Relaxed structures from a DFT study of interstitial Ni in LiNbO3 (R3c)

They can include metastable forms and reference structures, such as a clean host or a free molecule. Learned potentials proposed many of the starting structures, and made any amorphous part.

A periodic cell (Li16Nb16NiO48, charge +2, atomic moments summing to 1.9 μB), relaxed in r2SCAN:
81
Lattice="-5.1376 -8.8986 0 -10.2753 0 0 -5.1376 -2.9662 -9.2559" pbc="T T T"
Li -12.822 -7.39 -9.251
Li -7.742 -7.407 -9.253
Li -10.262 -2.997 -9.253
Nb -17.916 -10.363 -8.596
Nb -12.882 -10.343 -8.594
Nb -15.428 -5.987 -8.593
Nb -10.275 -5.931 -8.449
O -14.533 -10.571 -7.679
O -9.397 -10.511 -7.739
O -12.171 -8.871 -7.656
O -17.292 -8.829 -7.674
O -14.416 -7.305 -7.673
O -6.789 -6.111 -7.661
O -14.679 -4.406 -7.739
O -6.755 -2.887 -7.736
O -11.874 -2.825 -7.654
O -9.274 -7.302 -7.622
O -11.965 -6.124 -7.626
O -9.592 -4.38 -7.622
Li -15.411 -8.903 -6.911
Li -10.275 -8.865 -6.948
Li -12.818 -4.462 -6.941
Li -7.731 -4.468 -6.945
Nb -5.134 -2.958 -6.583
Nb -12.88 -7.425 -6.227
Nb -7.685 -7.44 -6.227
Nb -10.268 -2.932 -6.225
O -16.105 -10.306 -5.354
O -13.851 -8.795 -5.354
O -11.173 -7.635 -5.354
O -8.357 -5.857 -5.362
O -11.301 -4.311 -5.358
O -10.928 -10.406 -5.344
O -8.686 -8.781 -5.338
O -16.294 -7.597 -5.346
O -13.537 -5.892 -5.333
O -6.083 -4.264 -5.342
O -13.822 -3.143 -5.346
O -8.612 -3.13 -5.328
Li -17.968 -10.379 -4.652
Li -10.276 -5.926 -4.686
Li -12.853 -10.37 -4.65
Li -15.419 -5.943 -4.648
Ni -5.14 -2.972 -4.052
Nb -15.412 -8.898 -3.905
Nb -10.296 -8.851 -3.947
Nb -12.792 -4.457 -3.948
Nb -7.729 -4.491 -3.95
O -6.828 -9.104 -3.051
O -4.292 -4.52 -3.061
O -6.9 -2.929 -3.054
O -4.223 -1.46 -3.059
O -11.94 -9.085 -3.041
O -9.581 -7.363 -3.037
O -14.742 -7.337 -3.047
O -11.86 -5.822 -3.038
O -6.724 -5.803 -3.035
O -9.391 -4.627 -3.049
O -12.17 -2.922 -3.037
O -9.262 -1.364 -3.045
Li -12.868 -7.425 -2.333
Li -7.685 -7.441 -2.328
Li -10.267 -2.941 -2.331
Li -5.157 -2.964 -1.822
Nb -10.271 -5.926 -1.631
Nb -5.142 -5.922 -1.604
Nb -7.703 -1.483 -1.603
Nb -2.581 -1.492 -1.608
O -8.406 -8.835 -0.77
O -13.728 -6.1 -0.762
O -8.701 -2.868 -0.773
O -13.512 -8.84 -0.742
O -11.259 -7.3 -0.734
O -6.141 -7.282 -0.743
O -8.605 -6.1 -0.724
O -10.97 -4.401 -0.732
O -5.801 -4.396 -0.67
O -3.577 -2.826 -0.672
O -11.184 -1.681 -0.739
O -6.05 -1.682 -0.665
Li -15.416 -8.901 -0.236

A periodic cell (Li16Nb16NiO48, charge +4), relaxed in r2SCAN:
81
Lattice="-5.1376 -8.8986 0 -10.2753 0 0 -5.1376 -2.9662 -9.2559" pbc="T T T"
Li -10.263 -3.017 -9.254
Li -12.823 -7.369 -9.25
Nb -17.908 -10.344 -8.61
Nb -12.929 -10.33 -8.606
Nb -15.443 -6.033 -8.61
Nb -10.279 -5.931 -8.451
O -14.566 -10.581 -7.673
O -9.422 -10.454 -7.692
O -17.299 -8.808 -7.674
O -14.412 -7.32 -7.67
O -14.641 -4.422 -7.701
O -6.804 -2.924 -7.695
O -12.183 -8.918 -7.631
O -9.252 -7.269 -7.603
O -11.96 -6.173 -7.61
O -6.759 -6.077 -7.628
O -9.646 -4.375 -7.594
O -11.928 -2.803 -7.626
Li -10.291 -8.789 -7.001
Li -12.76 -4.509 -6.997
Li -7.808 -4.502 -6.979
Li -15.425 -8.908 -6.904
Nb -5.145 -2.966 -6.752
Nb -7.67 -7.47 -6.228
Nb -12.924 -7.438 -6.224
Nb -10.275 -2.902 -6.218
O -11.178 -7.707 -5.363
O -8.306 -5.819 -5.362
O -11.378 -4.286 -5.365
O -16.132 -10.298 -5.342
O -13.87 -8.812 -5.346
O -8.691 -8.762 -5.307
O -16.289 -7.597 -5.338
O -13.535 -5.911 -5.303
O -8.643 -3.136 -5.297
O -10.928 -10.527 -5.223
O -5.996 -4.187 -5.227
O -13.944 -3.095 -5.232
Li -10.295 -5.936 -4.791
Li -7.716 -10.362 -4.636
Li -15.411 -5.952 -4.634
Li -7.744 -1.496 -4.631
Ni -5.152 -2.971 -4.105
Nb -15.424 -8.902 -3.903
Nb -10.322 -8.821 -3.943
Nb -12.77 -4.46 -3.942
Nb -7.775 -4.527 -3.942
O -4.36 -4.406 -3.117
O -6.781 -2.943 -3.105
O -4.307 -1.566 -3.115
O -11.947 -9.066 -3.019
O -6.843 -9.133 -3.04
O -9.584 -7.36 -3.018
O -14.778 -7.324 -3.038
O -11.88 -5.833 -3.012
O -6.755 -5.808 -3.009
O -9.41 -4.606 -3.016
O -12.169 -2.941 -3.012
O -9.248 -1.355 -3.035
Li -7.698 -7.476 -2.341
Li -12.917 -7.415 -2.344
Li -10.26 -2.916 -2.337
Li -5.167 -2.97 -1.831
Nb -10.288 -5.938 -1.629
Nb -5.191 -5.927 -1.593
Nb -7.693 -1.458 -1.592
Nb -2.578 -1.523 -1.595
O -8.419 -8.854 -0.782
O -13.756 -6.106 -0.778
O -8.694 -2.854 -0.779
O -13.517 -8.838 -0.716
O -11.261 -7.301 -0.704
O -6.157 -7.286 -0.716
O -8.622 -6.103 -0.705
O -10.982 -4.41 -0.708
O -5.813 -4.398 -0.657
O -3.589 -2.836 -0.664
O -11.189 -1.688 -0.722
O -6.054 -1.677 -0.653
Li -15.427 -8.912 -0.494
Li -2.643 -4.451 -0.01

A periodic cell (Li16Nb16NiO48), relaxed in r2SCAN:
81
Lattice="-5.1376 -8.8986 0 -10.2753 0 0 -5.1376 -2.9662 -9.2559" pbc="T T T"
Li -15.44 -11.855 -9.243
Li -7.761 -7.447 -9.248
Li -5.169 -2.942 -9.161
Nb -15.44 -5.935 -8.63
Nb -18.012 -10.376 -8.525
Nb -12.856 -10.415 -8.533
Nb -10.276 -5.91 -8.515
O -14.536 -10.544 -7.661
O -12.181 -8.82 -7.679
O -11.955 -6.102 -7.662
O -9.569 -4.385 -7.652
O -11.818 -2.868 -7.694
O -9.386 -10.605 -7.604
O -17.319 -8.862 -7.626
O -9.295 -7.305 -7.648
O -14.49 -7.244 -7.576
O -6.792 -6.133 -7.621
O -14.776 -4.46 -7.584
O -6.701 -2.809 -7.613
Li -12.836 -4.454 -6.97
Li -7.695 -4.425 -6.979
Li -15.443 -8.91 -6.913
Li -10.285 -8.942 -6.944
Nb -12.808 -7.455 -6.254
Nb -7.77 -7.426 -6.214
Nb -10.339 -2.94 -6.242
Nb -5.064 -2.985 -6.137
Li -15.353 -6.092 -5.931
O -6.24 -4.436 -5.494
O -13.523 -3.054 -5.475
O -16.338 -7.596 -5.356
O -13.47 -5.861 -5.413
O -8.616 -3.115 -5.352
O -10.963 -10.378 -5.289
O -16.08 -10.297 -5.34
O -8.715 -8.806 -5.325
O -13.839 -8.75 -5.315
O -11.156 -7.633 -5.338
O -8.459 -5.908 -5.3
O -11.207 -4.338 -5.333
Li -17.92 -10.344 -4.615
Li -10.357 -5.945 -4.575
Li -7.731 -1.476 -4.593
Ni -5.264 -4.687 -3.97
Nb -12.883 -4.4 -3.988
Nb -7.844 -4.388 -3.968
Nb -10.287 -8.896 -3.888
Nb -15.415 -8.823 -3.888
O -11.842 -5.785 -3.081
O -12.17 -2.846 -3.065
O -11.966 -9.065 -3.007
O -6.831 -9.028 -3.037
O -9.598 -7.36 -3.017
O -14.712 -7.344 -2.959
O -6.721 -5.718 -2.988
O -9.434 -4.602 -3
O -7.089 -2.878 -3.048
O -4.177 -1.363 -2.988
O -9.319 -1.329 -3.012
O -4.021 -4.559 -2.661
Li -10.318 -2.937 -2.365
Li -12.848 -7.36 -2.299
Li -7.737 -7.392 -2.26
Li -5.19 -2.856 -2.14
Nb -10.33 -5.939 -1.605
Nb -5.187 -5.937 -1.562
Nb -7.743 -1.471 -1.596
Nb -2.574 -1.483 -1.623
O -13.571 -8.883 -0.664
O -8.389 -8.828 -0.717
O -11.312 -7.308 -0.734
O -6.151 -7.313 -0.675
O -8.649 -6.106 -0.722
O -11.025 -4.398 -0.714
O -5.833 -4.377 -0.681
O -8.71 -2.877 -0.72
O -3.552 -2.8 -0.672
O -6.053 -1.67 -0.713
O -11.17 -1.638 -0.714
O -13.777 -6.17 -0.618
Li -7.699 -4.472 -0.021

A periodic cell (Li16Nb16NiO48, atomic moments summing to 1.9 μB), relaxed in r2SCAN:
81
Lattice="-5.1376 -8.8986 0 -10.2753 0 0 -5.1376 -2.9662 -9.2559" pbc="T T T"
Nb -17.909 -10.419 -8.622
Nb -12.888 -10.332 -8.602
Nb -15.405 -5.967 -8.605
Nb -10.286 -5.923 -8.449
O -14.541 -10.569 -7.684
O -9.381 -10.505 -7.718
O -12.204 -8.822 -7.69
O -14.426 -7.297 -7.669
O -6.813 -6.108 -7.665
O -14.771 -4.374 -7.711
O -6.79 -2.861 -7.709
O -17.318 -8.862 -7.62
O -9.306 -7.297 -7.614
O -11.981 -6.083 -7.628
O -9.563 -4.39 -7.624
O -11.849 -2.869 -7.649
Li -10.295 -8.873 -6.965
Li -12.901 -4.434 -6.965
Li -15.411 -8.913 -6.929
Li -7.685 -4.472 -6.942
Nb -5.181 -2.843 -6.485
Nb -7.638 -7.439 -6.295
Nb -12.874 -7.409 -6.219
Nb -10.261 -2.952 -6.224
O -11.05 -10.159 -5.543
O -16.1 -10.323 -5.353
O -13.775 -3.123 -5.354
O -13.854 -8.779 -5.347
O -8.696 -8.731 -5.299
O -16.282 -7.607 -5.331
O -11.2 -7.539 -5.342
O -13.573 -5.87 -5.339
O -8.352 -5.859 -5.339
O -11.254 -4.333 -5.347
O -6.071 -4.28 -5.318
O -8.594 -3.121 -5.335
Li -17.956 -10.351 -4.658
Li -12.843 -10.362 -4.673
Li -15.431 -5.968 -4.655
Li -10.252 -5.95 -4.659
Nb -10.279 -8.927 -4.018
Nb -7.698 -4.519 -3.985
Nb -12.816 -4.436 -3.967
Ni -5.028 -3.118 -4.037
Nb -15.415 -8.906 -3.901
O -11.962 -9.086 -3.058
O -6.844 -9.102 -3.06
O -6.871 -2.918 -3.058
O -4.217 -1.493 -3.085
O -9.281 -1.392 -3.05
O -14.731 -7.389 -3.003
O -9.647 -7.402 -3.025
O -11.845 -5.805 -3.047
O -6.695 -5.822 -3.023
O -9.357 -4.597 -3.022
O -12.168 -2.914 -3.045
O -4.211 -4.652 -2.949
Li -12.835 -7.425 -2.345
Li -7.725 -7.444 -2.349
Li -10.267 -2.967 -2.308
Li -5.174 -2.961 -1.829
Nb -10.264 -5.919 -1.69
Nb -7.664 -1.49 -1.671
Nb -5.143 -5.939 -1.573
Nb -2.591 -1.496 -1.613
O -8.432 -8.85 -0.773
O -8.584 -6.12 -0.759
O -11.198 -1.662 -0.752
O -13.495 -8.861 -0.737
O -11.251 -7.255 -0.687
O -6.136 -7.33 -0.721
O -13.735 -6.114 -0.721
O -10.972 -4.385 -0.73
O -5.821 -4.407 -0.654
O -8.701 -2.827 -0.742
O -3.583 -2.841 -0.684
O -6.032 -1.679 -0.673
Li -15.39 -8.932 -0.131
Li -12.844 -4.454 -0.033
Li -7.715 -4.428 -0.005
Li -5.128 -0.005 -0.001

A periodic cell (Li16Nb16NiO48, charge +1, atomic moments summing to 1 μB), relaxed in r2SCAN:
81
Lattice="-5.1376 -8.8986 0 -10.2753 0 0 -5.1376 -2.9662 -9.2559" pbc="T T T"
Li -12.857 -7.408 -9.251
Li -10.269 -2.99 -9.254
Nb -17.92 -10.372 -8.57
Nb -12.889 -10.34 -8.605
Nb -15.41 -5.926 -8.558
Nb -10.286 -5.928 -8.453
O -14.545 -10.571 -7.688
O -9.367 -10.523 -7.73
O -17.273 -8.837 -7.664
O -12.21 -8.826 -7.694
O -14.426 -7.28 -7.668
O -6.809 -6.119 -7.673
O -14.741 -4.363 -7.731
O -6.785 -2.864 -7.709
O -11.86 -2.848 -7.651
O -9.285 -7.302 -7.628
O -11.975 -6.087 -7.627
O -9.574 -4.388 -7.635
Li -10.303 -8.863 -6.971
Li -12.886 -4.422 -6.953
Li -15.396 -8.895 -6.918
Li -7.706 -4.469 -6.944
Nb -5.214 -2.834 -6.438
Nb -12.865 -7.408 -6.222
Nb -7.682 -7.431 -6.239
Nb -10.253 -2.949 -6.229
O -11.034 -10.159 -5.553
O -16.095 -10.324 -5.355
O -13.856 -8.773 -5.352
O -8.686 -8.78 -5.351
O -8.342 -5.862 -5.353
O -11.255 -4.328 -5.357
O -13.785 -3.133 -5.351
O -16.299 -7.61 -5.338
O -11.183 -7.55 -5.343
O -13.563 -5.874 -5.336
O -6.059 -4.31 -5.34
O -8.584 -3.135 -5.338
Li -17.958 -10.375 -4.651
Li -12.855 -10.35 -4.664
Li -15.429 -5.985 -4.657
Li -10.263 -5.929 -4.645
Nb -10.292 -8.887 -3.971
Nb -12.8 -4.445 -3.973
Ni -5.013 -3.171 -4.033
Nb -15.415 -8.912 -3.904
Nb -7.702 -4.479 -3.938
O -11.95 -9.101 -3.071
O -6.843 -9.104 -3.066
O -9.598 -7.391 -3.059
O -11.825 -5.816 -3.052
O -12.17 -2.915 -3.052
O -6.866 -2.924 -3.08
O -4.229 -1.489 -3.11
O -9.266 -1.392 -3.055
O -14.74 -7.387 -3.01
O -6.698 -5.808 -3.029
O -9.358 -4.624 -3.04
O -4.194 -4.657 -2.94
Li -12.851 -7.418 -2.338
Li -7.703 -7.434 -2.333
Li -10.274 -2.962 -2.308
Li -5.176 -2.936 -1.834
Nb -10.306 -5.922 -1.635
Nb -5.136 -5.938 -1.571
Nb -7.704 -1.483 -1.622
Nb -2.584 -1.494 -1.618
O -8.428 -8.849 -0.78
O -8.609 -6.117 -0.755
O -8.702 -2.857 -0.765
O -11.194 -1.673 -0.75
O -13.502 -8.857 -0.742
O -11.263 -7.313 -0.741
O -6.145 -7.321 -0.728
O -13.726 -6.121 -0.719
O -10.965 -4.397 -0.738
O -5.817 -4.405 -0.66
O -3.589 -2.83 -0.693
O -6.049 -1.681 -0.676
Li -15.407 -8.914 -0.111
Li -2.584 -4.43 -0.01

A periodic cell (Li16Nb16NiO48, charge +1, atomic moments summing to 2.9 μB), relaxed in r2SCAN:
81
Lattice="-5.1376 -8.8986 0 -10.2753 0 0 -5.1376 -2.9662 -9.2559" pbc="T T T"
Li -7.729 -7.42 -9.254
Nb -17.902 -10.4 -8.645
Nb -12.88 -10.336 -8.589
Nb -15.423 -6.019 -8.629
Nb -10.275 -5.925 -8.447
O -14.533 -10.567 -7.676
O -9.405 -10.507 -7.743
O -14.408 -7.325 -7.68
O -14.704 -4.434 -7.703
O -6.764 -2.884 -7.73
O -11.866 -2.846 -7.657
O -12.162 -8.871 -7.647
O -17.329 -8.843 -7.637
O -9.292 -7.299 -7.619
O -11.969 -6.119 -7.627
O -6.798 -6.107 -7.65
O -9.581 -4.383 -7.614
Li -15.425 -8.909 -6.926
Li -10.267 -8.878 -6.928
Li -12.832 -4.468 -6.942
Li -7.712 -4.472 -6.949
Nb -5.11 -2.949 -6.614
Nb -7.651 -7.444 -6.274
Nb -12.888 -7.424 -6.226
Nb -10.275 -2.933 -6.227
O -16.113 -10.309 -5.352
O -11.188 -7.62 -5.353
O -8.375 -5.86 -5.353
O -11.305 -4.314 -5.357
O -10.944 -10.39 -5.322
O -13.85 -8.8 -5.35
O -8.701 -8.744 -5.307
O -16.281 -7.597 -5.34
O -13.547 -5.89 -5.333
O -6.104 -4.249 -5.324
O -13.821 -3.136 -5.339
O -8.625 -3.119 -5.325
Li -17.977 -10.362 -4.661
Li -15.422 -5.93 -4.661
Li -10.275 -5.936 -4.687
Li -12.849 -10.378 -4.643
Ni -5.158 -2.967 -4.055
Nb -10.287 -8.878 -3.979
Nb -7.716 -4.525 -4.002
Nb -15.413 -8.892 -3.906
Nb -12.8 -4.447 -3.948
O -4.298 -4.518 -3.06
O -11.949 -9.067 -3.033
O -6.828 -9.102 -3.047
O -9.606 -7.379 -3.012
O -14.735 -7.342 -3.04
O -11.87 -5.814 -3.043
O -6.717 -5.812 -3.027
O -9.386 -4.608 -3.037
O -12.165 -2.922 -3.033
O -6.907 -2.92 -3.033
O -4.216 -1.47 -3.049
O -9.271 -1.365 -3.047
Li -12.852 -7.426 -2.33
Li -7.695 -7.442 -2.333
Li -10.258 -2.943 -2.33
Li -5.149 -2.968 -1.824
Nb -10.231 -5.914 -1.68
Nb -5.15 -5.922 -1.605
Nb -7.67 -1.495 -1.645
Nb -2.584 -1.493 -1.605
O -8.409 -8.838 -0.765
O -13.734 -6.096 -0.768
O -8.701 -2.839 -0.752
O -13.505 -8.846 -0.748
O -11.247 -7.252 -0.691
O -6.133 -7.29 -0.737
O -8.577 -6.102 -0.73
O -10.985 -4.398 -0.724
O -5.804 -4.395 -0.667
O -3.571 -2.833 -0.668
O -11.186 -1.672 -0.74
O -6.036 -1.677 -0.665
Li -15.398 -8.908 -0.238
Li -7.686 -4.417 0
Li -5.126 -0.013 -0.007

A periodic cell (Li16Nb16NiO48, charge +3, atomic moments summing to 1 μB), relaxed in r2SCAN:
81
Lattice="-5.1376 -8.8986 0 -10.2753 0 0 -5.1376 -2.9662 -9.2559" pbc="T T T"
Li -12.824 -7.37 -9.251
Li -7.743 -7.404 -9.253
Nb -17.883 -10.353 -8.606
Nb -12.91 -10.319 -8.623
Nb -15.412 -5.976 -8.581
Nb -10.275 -5.939 -8.453
O -14.542 -10.584 -7.683
O -9.39 -10.483 -7.739
O -17.277 -8.821 -7.668
O -14.408 -7.303 -7.674
O -14.671 -4.395 -7.696
O -6.79 -2.914 -7.722
O -12.179 -8.893 -7.645
O -9.256 -7.288 -7.611
O -11.964 -6.144 -7.626
O -6.768 -6.095 -7.647
O -9.622 -4.383 -7.612
O -11.896 -2.824 -7.642
Li -10.282 -8.83 -6.952
Li -12.794 -4.492 -6.97
Li -7.782 -4.491 -6.975
Li -15.396 -8.903 -6.905
Nb -5.18 -2.887 -6.672
Nb -7.66 -7.455 -6.23
Nb -12.895 -7.424 -6.226
Nb -10.268 -2.923 -6.223
O -10.944 -10.381 -5.377
O -16.113 -10.302 -5.357
O -13.858 -8.797 -5.353
O -11.171 -7.628 -5.354
O -8.309 -5.828 -5.365
O -11.354 -4.287 -5.364
O -8.68 -8.764 -5.325
O -16.283 -7.592 -5.334
O -13.536 -5.894 -5.322
O -8.619 -3.142 -5.32
O -6.006 -4.194 -5.239
O -13.925 -3.098 -5.232
Li -12.859 -10.374 -4.669
Li -10.279 -5.918 -4.734
Li -17.978 -10.37 -4.639
Li -15.398 -5.946 -4.631
Ni -5.147 -2.964 -4.084
Nb -10.308 -8.823 -3.962
Nb -15.413 -8.912 -3.905
Nb -12.793 -4.467 -3.927
Nb -7.744 -4.52 -3.943
O -6.841 -9.134 -3.06
O -6.796 -2.93 -3.111
O -4.29 -1.537 -3.111
O -9.242 -1.375 -3.051
O -11.941 -9.076 -3.044
O -14.756 -7.359 -3.027
O -9.575 -7.368 -3.031
O -11.851 -5.833 -3.025
O -6.738 -5.808 -3.012
O -9.392 -4.61 -3.031
O -4.292 -4.538 -3.043
O -12.166 -2.937 -3.017
Li -7.681 -7.468 -2.345
Li -12.883 -7.426 -2.341
Li -10.257 -2.932 -2.325
Li -5.135 -2.996 -1.829
Nb -10.286 -5.916 -1.629
Nb -5.144 -5.929 -1.594
Nb -7.681 -1.468 -1.608
Nb -2.57 -1.512 -1.603
O -8.415 -8.851 -0.791
O -13.726 -6.111 -0.757
O -8.69 -2.851 -0.778
O -13.495 -8.845 -0.736
O -11.245 -7.306 -0.722
O -6.145 -7.297 -0.731
O -8.607 -6.094 -0.72
O -10.962 -4.401 -0.715
O -5.804 -4.409 -0.658
O -3.575 -2.835 -0.67
O -11.181 -1.677 -0.729
O -6.04 -1.692 -0.672
Li -15.404 -8.901 -0.355
Li -5.114 -0.053 -0.005

A periodic cell (Li16Nb16NiO48, charge +3, atomic moments summing to 2.8 μB), relaxed in r2SCAN:
81
Lattice="-5.1376 -8.8986 0 -10.2753 0 0 -5.1376 -2.9662 -9.2559" pbc="T T T"
Li -7.749 -7.412 -9.251
Nb -17.906 -10.36 -8.591
Nb -12.912 -10.311 -8.622
Nb -15.429 -5.993 -8.596
Nb -10.28 -5.937 -8.438
O -14.539 -10.575 -7.68
O -9.395 -10.511 -7.734
O -17.289 -8.826 -7.667
O -14.416 -7.313 -7.669
O -14.676 -4.412 -7.72
O -6.796 -2.908 -7.739
O -12.174 -8.885 -7.646
O -9.268 -7.296 -7.604
O -11.972 -6.126 -7.62
O -6.777 -6.107 -7.649
O -9.607 -4.382 -7.611
O -11.884 -2.824 -7.643
Li -10.274 -8.859 -6.97
Li -15.416 -8.912 -6.904
Li -12.817 -4.455 -6.945
Li -7.761 -4.492 -6.945
Nb -5.201 -2.95 -6.67
Nb -7.67 -7.45 -6.223
Nb -12.914 -7.421 -6.24
Nb -10.262 -2.926 -6.226
O -10.908 -10.404 -5.353
O -16.102 -10.302 -5.354
O -11.168 -7.617 -5.365
O -8.33 -5.844 -5.357
O -11.325 -4.295 -5.352
O -13.844 -8.798 -5.346
O -8.673 -8.784 -5.316
O -16.286 -7.597 -5.338
O -13.542 -5.904 -5.314
O -6.056 -4.215 -5.304
O -13.881 -3.163 -5.302
O -8.616 -3.135 -5.318
Li -17.945 -10.379 -4.66
Li -12.843 -10.382 -4.663
Li -10.267 -5.893 -4.728
Li -5.147 -5.932 -4.639
Nb -10.323 -8.777 -3.995
Ni -5.087 -2.908 -4.049
Nb -15.41 -8.905 -3.901
Nb -12.785 -4.469 -3.938
Nb -7.737 -4.504 -3.94
O -6.835 -2.936 -3.086
O -4.267 -1.504 -3.081
O -11.92 -9.095 -3.045
O -6.831 -9.123 -3.049
O -9.57 -7.352 -3.032
O -14.746 -7.349 -3.03
O -11.856 -5.838 -3.027
O -6.725 -5.805 -3.028
O -9.394 -4.615 -3.041
O -4.293 -4.505 -3.048
O -12.188 -2.919 -3.036
O -9.247 -1.368 -3.04
Li -7.678 -7.453 -2.351
Li -12.879 -7.432 -2.324
Li -10.261 -2.935 -2.338
Li -5.149 -3.005 -1.803
Nb -10.286 -5.923 -1.629
Nb -5.144 -5.927 -1.598
Nb -7.692 -1.483 -1.601
Nb -2.568 -1.501 -1.588
O -8.419 -8.84 -0.785
O -13.73 -6.113 -0.756
O -8.693 -2.866 -0.774
O -13.492 -8.847 -0.74
O -11.251 -7.299 -0.722
O -6.148 -7.287 -0.737
O -8.608 -6.085 -0.719
O -10.974 -4.395 -0.728
O -3.573 -2.828 -0.663
O -11.174 -1.677 -0.728
O -6.04 -1.695 -0.67
O -5.798 -4.41 -0.65
Li -15.4 -8.892 -0.354
Li -7.679 -4.407 -0.003
Li -5.124 -0.045 -0.002

A periodic cell (Li16Nb16NiO48, charge +2, atomic moments summing to 2 μB), relaxed in r2SCAN:
81
Lattice="-5.1376 -8.8986 0 -10.2753 0 0 -5.1376 -2.9662 -9.2559" pbc="T T T"
Li -10.305 -11.841 -9.253
Li -15.44 -8.88 -8.664
Nb -18.006 -10.384 -8.555
Nb -12.85 -10.349 -8.557
Nb -15.456 -5.898 -8.555
Nb -10.301 -5.91 -8.532
O -9.401 -10.544 -7.658
O -12.206 -8.81 -7.662
O -6.844 -6.122 -7.67
O -11.862 -2.818 -7.662
O -6.751 -2.816 -7.652
O -14.592 -10.386 -7.634
O -17.17 -8.862 -7.634
O -14.563 -7.39 -7.631
O -9.302 -7.282 -7.642
O -11.992 -6.104 -7.648
O -14.761 -4.385 -7.65
O -9.618 -4.355 -7.647
Li -10.305 -8.89 -6.943
Li -12.876 -4.424 -6.943
Li -7.72 -4.433 -6.945
Ni -15.442 -8.88 -6.509
Nb -12.844 -7.368 -6.224
Nb -7.775 -7.385 -6.224
Nb -10.292 -2.984 -6.224
Nb -5.165 -2.943 -6.245
O -8.722 -8.779 -5.369
O -13.574 -5.852 -5.366
O -6.163 -4.308 -5.352
O -8.618 -3.109 -5.359
O -16.119 -10.308 -5.284
O -10.985 -10.302 -5.349
O -13.865 -8.754 -5.285
O -16.342 -7.579 -5.281
O -11.207 -7.581 -5.339
O -8.404 -5.858 -5.347
O -11.297 -4.298 -5.344
O -13.768 -3.127 -5.342
Li -10.299 -5.911 -4.728
Li -12.876 -10.359 -4.612
Li -7.731 -10.355 -4.607
Li -5.162 -5.916 -4.613
Nb -10.312 -8.931 -3.924
Nb -12.91 -4.394 -3.925
Nb -7.679 -4.409 -3.924
Nb -15.439 -8.878 -3.765
O -9.585 -7.352 -3.094
O -11.911 -5.815 -3.088
O -9.415 -4.578 -3.098
O -11.964 -9.07 -3.016
O -6.856 -9.046 -2.959
O -14.736 -7.336 -2.955
O -6.745 -5.774 -3.01
O -4.288 -4.614 -3.023
O -12.204 -2.901 -3.01
O -7.042 -2.876 -3.018
O -9.321 -1.363 -2.952
O -4.167 -1.355 -3.017
Li -12.854 -7.41 -2.286
Li -7.733 -7.375 -2.285
Li -10.32 -2.961 -2.287
Li -5.164 -2.949 -2.278
Nb -10.303 -5.912 -1.84
Nb -5.152 -5.886 -1.568
Nb -7.72 -1.485 -1.568
Nb -2.626 -1.463 -1.568
O -13.523 -8.811 -0.704
O -8.445 -8.845 -0.663
O -6.184 -7.251 -0.702
O -11.282 -7.193 -0.718
O -13.774 -6.057 -0.658
O -8.706 -6.123 -0.718
O -10.92 -4.425 -0.723
O -5.854 -4.353 -0.698
O -8.696 -2.839 -0.666
O -3.602 -2.84 -0.696
O -11.208 -1.674 -0.695
O -6.046 -1.644 -0.69
Li -10.339 -8.863 -0.037
Li -7.728 -4.468 -0.047
Li -2.561 -4.405 -0.041

A periodic cell (Li16Nb16NiO48, charge +1, atomic moments summing to 1 μB), relaxed in r2SCAN:
81
Lattice="-5.1376 -8.8986 0 -10.2753 0 0 -5.1376 -2.9662 -9.2559" pbc="T T T"
Li -15.409 -11.836 -9.222
Li -12.816 -7.414 -9.225
Li -7.708 -7.406 -9.228
Li -15.396 -2.985 -9.243
Nb -12.822 -10.377 -8.751
Nb -17.97 -10.348 -8.518
Nb -15.427 -5.943 -8.524
Nb -10.218 -5.919 -8.521
O -12.202 -8.898 -7.657
O -9.267 -7.313 -7.654
O -11.927 -6.14 -7.663
O -14.752 -4.382 -7.653
O -14.431 -10.595 -7.646
O -9.364 -10.541 -7.633
O -17.274 -8.827 -7.638
O -14.442 -7.298 -7.641
O -6.827 -6.124 -7.643
O -9.542 -4.415 -7.588
O -11.815 -2.824 -7.645
O -6.731 -2.779 -7.648
Li -15.389 -8.912 -6.953
Li -10.272 -8.885 -6.959
Li -7.647 -4.459 -6.958
Li -12.833 -4.445 -6.955
Li -12.817 -10.362 -6.271
Nb -12.832 -7.379 -6.257
Nb -7.707 -7.407 -6.205
Nb -10.288 -2.951 -6.232
Nb -5.124 -2.968 -6.242
O -16.097 -10.317 -5.351
O -11.054 -10.337 -5.368
O -13.803 -8.833 -5.407
O -13.534 -5.867 -5.354
O -6.16 -4.31 -5.35
O -8.726 -8.785 -5.342
O -16.322 -7.586 -5.315
O -11.175 -7.605 -5.335
O -8.389 -5.854 -5.338
O -11.259 -4.33 -5.345
O -13.739 -3.137 -5.335
O -8.582 -2.965 -5.265
Li -7.703 -10.358 -4.621
Li -15.412 -5.933 -4.628
Li -10.266 -5.931 -4.632
Ni -7.868 -1.473 -4.073
Nb -15.39 -8.895 -3.915
Nb -10.271 -8.894 -3.929
Nb -7.673 -4.466 -3.893
Nb -12.835 -4.449 -3.934
O -6.829 -9.107 -3.052
O -4.172 -1.377 -3.05
O -11.977 -9.08 -2.992
O -14.687 -7.375 -3.048
O -9.611 -7.374 -3.032
O -11.846 -5.809 -3.032
O -6.699 -5.836 -3.032
O -4.243 -4.651 -3.041
O -9.375 -4.621 -3.049
O -12.169 -2.921 -3.025
O -6.964 -2.977 -2.909
O -9.402 -1.378 -2.848
Li -7.698 -7.441 -2.45
Li -12.84 -7.417 -2.259
Li -10.304 -3.006 -2.26
Li -5.088 -2.973 -2.273
Nb -10.3 -5.913 -1.623
Nb -5.101 -5.909 -1.617
Nb -2.556 -1.489 -1.636
Nb -7.695 -1.501 -1.469
O -8.432 -8.842 -0.77
O -6.094 -7.336 -0.771
O -8.588 -6.078 -0.761
O -11.251 -7.275 -0.705
O -13.716 -6.119 -0.711
O -10.96 -4.377 -0.726
O -5.793 -4.421 -0.697
O -3.574 -2.847 -0.729
O -11.198 -1.669 -0.691
O -13.513 -8.839 -0.65
O -8.68 -2.875 -0.638
O -6.01 -1.637 -0.627
